Relaxed structures: WMo3S6Te2

In WMo3S6Te2, one Mo atom in 6 (site 1 of 3) was replaced by Fe, Nb or Re. All runs used one cell of 24 atoms, in which the atoms and the lattice relaxed.

WMo3S6Te2 (Pm), relaxed in r2SCAN+rVV10:
{"group": "Pm", "cell": {"a": 5.613, "b": 3.263, "c": 13.16, "beta": 90.02}, "sites": [["Mo", "1a", 0.3245, 0, 0.2444], ["Mo", "1a", 0.6762, 0, 0.7449], ["Mo", "1b", 0.8362, 0.5, 0.2445], ["S", "1a", 0.335, 0, 0.6318], ["S", "1a", 0.6638, 0, 0.1317], ["S", "1b", 0.1641, 0.5, 0.3607], ["S", "1b", 0.1641, 0.5, 0.1269], ["S", "1b", 0.8359, 0.5, 0.6268], ["S", "1b", 0.8368, 0.5, 0.8613], ["Te", "1a", 0.3381, 0, 0.8914], ["Te", "1a", 0.6628, 0, 0.3912], ["W", "1b", 0.1623, 0.5, 0.7445]]}

WMo3S6Te2 (Pm), relaxed in rVV10:
{"group": "Pm", "cell": {"a": 5.689, "b": 3.311, "c": 13.162, "beta": 90.04}, "sites": [["Mo", "1a", 0.3237, 0, 0.2442], ["Mo", "1a", 0.677, 0, 0.7447], ["Mo", "1b", 0.8354, 0.5, 0.2443], ["S", "1a", 0.3357, 0, 0.6301], ["S", "1a", 0.6632, 0, 0.1301], ["S", "1b", 0.1632, 0.5, 0.1252], ["S", "1b", 0.1635, 0.5, 0.362], ["S", "1b", 0.8365, 0.5, 0.6251], ["S", "1b", 0.8376, 0.5, 0.8626], ["Te", "1a", 0.339, 0, 0.8939], ["Te", "1a", 0.6622, 0, 0.3936], ["W", "1b", 0.1631, 0.5, 0.7442]]}

Fe substituting for Mo (site 1 of 3) in WMo3S6Te2 (Pm), 1 in 6, spin-polarized, relaxed in r2SCAN+rVV10:
24
Lattice="-5.6342 3.2544 0.0126 5.6342 3.2544 -0.0126 0.0323 -3.2544 -13.0918" pbc="T T T"
Te -1.921 0.002 -11.687
Te 3.713 -0.002 -11.7
S 0.905 -1.627 -11.298
S 0.906 1.627 -11.297
W -0.923 -1.627 -9.757
Mo -3.821 0 -9.755
Mo 1.814 0 -9.768
W -0.922 1.627 -9.756
S -1.896 0 -8.273
S -1.896 3.254 -8.273
S -4.719 1.627 -8.2
S 0.916 1.627 -8.211
Te 1.946 -0.003 -5.103
Te 1.946 3.258 -5.103
S -0.871 1.627 -4.687
S 4.757 1.627 -4.715
Mo 0.963 1.627 -3.161
Mo -1.761 3.251 -3.154
Mo 3.873 3.258 -3.167
Fe 0.895 4.882 -3.209
S -3.721 3.187 -1.772
S 1.913 3.322 -1.784
S -0.844 4.882 -1.668
S -0.867 1.627 -1.603

Fe substituting for Mo (site 1 of 3) in WMo3S6Te2 (Pm), 1 in 6, spin-polarized, relaxed in rVV10:
24
Lattice="-5.7053 3.3003 0.017 5.7053 3.3003 -0.017 0.0429 -3.3003 -13.0885" pbc="T T T"
Te -1.956 0.003 -11.714
Te 3.749 -0.003 -11.731
S 0.908 -1.65 -11.312
S 0.908 1.65 -11.31
Mo 1.828 0.001 -9.761
W -0.943 -1.65 -9.748
Mo -3.877 -0.001 -9.744
W -0.941 1.65 -9.745
S -1.927 0 -8.242
S -4.786 1.65 -8.168
S 0.922 1.65 -8.18
S -1.927 3.301 -8.242
Te 1.981 -0.011 -5.128
Te 1.981 3.311 -5.128
S -0.861 1.65 -4.711
S 4.845 1.65 -4.73
Mo 0.991 1.65 -3.16
Mo -1.759 3.296 -3.153
Mo 3.946 3.304 -3.17
Fe 0.909 4.95 -3.2
S -3.756 3.215 -1.769
S 1.949 3.386 -1.786
S -0.815 4.95 -1.653
S -0.855 1.65 -1.576

Nb substituting for Mo (site 1 of 3) in WMo3S6Te2 (Pm), 1 in 6, relaxed in r2SCAN+rVV10:
24
Lattice="-5.6659 3.2943 0.0091 5.6659 3.2943 -0.0091 0.0242 -3.2943 -12.9636" pbc="T T T"
Te -1.902 0 -11.601
Te 3.764 0 -11.61
S 0.938 -1.647 -11.213
S 0.938 1.647 -11.214
W -0.899 -1.647 -9.683
Mo -3.82 0 -9.685
Mo 1.845 0 -9.694
W -0.9 1.647 -9.684
S -1.881 0 -8.216
S -1.881 3.294 -8.216
S -4.718 1.647 -8.139
S 0.947 1.647 -8.149
Te 1.932 0.02 -5.073
Te 1.932 3.274 -5.073
S 4.723 1.647 -4.67
S -0.927 1.647 -4.634
Mo 0.933 1.647 -3.13
Mo -1.831 3.302 -3.122
Mo 3.835 3.287 -3.131
Nb 0.941 4.942 -3.115
S -3.735 3.324 -1.657
S 1.931 3.265 -1.666
S -0.927 1.647 -1.609
S -0.948 4.942 -1.583

Nb substituting for Mo (site 1 of 3) in WMo3S6Te2 (Pm), 1 in 6, relaxed in rVV10:
24
Lattice="-5.74 3.342 0.0119 5.74 3.342 -0.0119 0.0308 -3.342 -13.0107" pbc="T T T"
Te -1.925 0 -11.66
Te 3.815 0 -11.672
S 0.953 -1.671 -11.26
S 0.953 1.671 -11.259
W -0.908 -1.671 -9.706
Mo -3.868 0 -9.708
Mo 1.872 0 -9.72
W -0.909 1.671 -9.706
S -1.901 0 -8.219
S 0.964 1.671 -8.153
S -1.901 3.342 -8.219
S -4.775 1.671 -8.14
Te 1.958 0.018 -5.125
Te 1.958 3.324 -5.125
S -0.936 1.671 -4.673
S 4.79 1.671 -4.709
Mo 3.889 3.334 -3.151
Mo 0.949 1.671 -3.147
Mo -1.851 3.35 -3.139
Nb 0.957 5.013 -3.13
S 1.959 3.313 -1.666
S -3.781 3.371 -1.654
S -0.936 1.671 -1.606
S -0.955 5.013 -1.581

Re substituting for Mo (site 1 of 3) in WMo3S6Te2 (Pm), 1 in 6, relaxed in r2SCAN+rVV10:
24
Lattice="-5.6296 3.251 0.0084 5.6296 3.251 -0.0084 0.0216 -3.251 -13.1348" pbc="T T T"
Te -1.911 -0.001 -11.697
Te 3.719 0.001 -11.706
S 0.912 -1.625 -11.308
S 0.912 1.625 -11.307
W -0.915 -1.625 -9.764
Mo -3.811 0 -9.768
Mo 1.818 0 -9.776
W -0.915 1.625 -9.766
S -1.89 0 -8.281
S -1.89 3.251 -8.281
S -4.709 1.625 -8.212
S 0.921 1.625 -8.217
Te 1.929 -0.021 -5.126
Te 1.929 3.272 -5.126
S -0.882 1.625 -4.754
S 4.718 1.625 -4.814
Mo 0.946 1.625 -3.215
Mo 3.888 3.223 -3.224
Mo -1.742 3.279 -3.216
Re 0.819 4.876 -3.214
S -3.71 3.204 -1.776
S 1.919 3.298 -1.784
S -0.884 1.625 -1.666
S -0.914 4.876 -1.619

Re substituting for Mo (site 1 of 3) in WMo3S6Te2 (Pm), 1 in 6, relaxed in rVV10:
24
Lattice="-5.705 3.2982 0.0119 5.705 3.2982 -0.0119 0.03 -3.2982 -13.1486" pbc="T T T"
Te 3.769 0.001 -11.752
Te -1.936 -0.001 -11.74
S 0.925 -1.649 -11.339
S 0.925 1.649 -11.338
W -0.925 -1.649 -9.771
Mo -3.861 0 -9.774
Mo 1.844 0 -9.786
W -0.925 1.649 -9.773
S -1.913 0 -8.268
S -1.913 3.298 -8.268
S -4.769 1.649 -8.198
S 0.936 1.649 -8.205
Te 1.962 -0.019 -5.165
Te 1.962 3.317 -5.165
S -0.887 1.649 -4.774
S 4.785 1.649 -4.842
Mo 0.968 1.649 -3.214
Mo -1.759 3.326 -3.215
Mo 3.946 3.27 -3.227
Re 0.835 4.947 -3.211
S -3.752 3.252 -1.753
S 1.953 3.344 -1.765
S -0.887 1.649 -1.646
S -0.923 4.947 -1.593
